Relaxed structures: WMoS2Te2

In WMoS2Te2, every Mo atom was replaced by Hf or Re. Each began in the structure of WMoS2Te2, and the atoms and the lattice relaxed within its symmetry.

WHfS2Te2 (P-6m2), held on the lattice of WMoS2Te2, relaxed in rev-vdW-DF2 (VASP):
{"group": "P-6m2", "cell": {"a": 3.342, "c": 13.207}, "sites": [["Hf", "1b", 0, 0, 0.5], ["S", "2i", "2/3", "1/3", 0.3778], ["Te", "2g", 0, 0, 0.1451], ["W", "1e", "2/3", "1/3", 0]]}
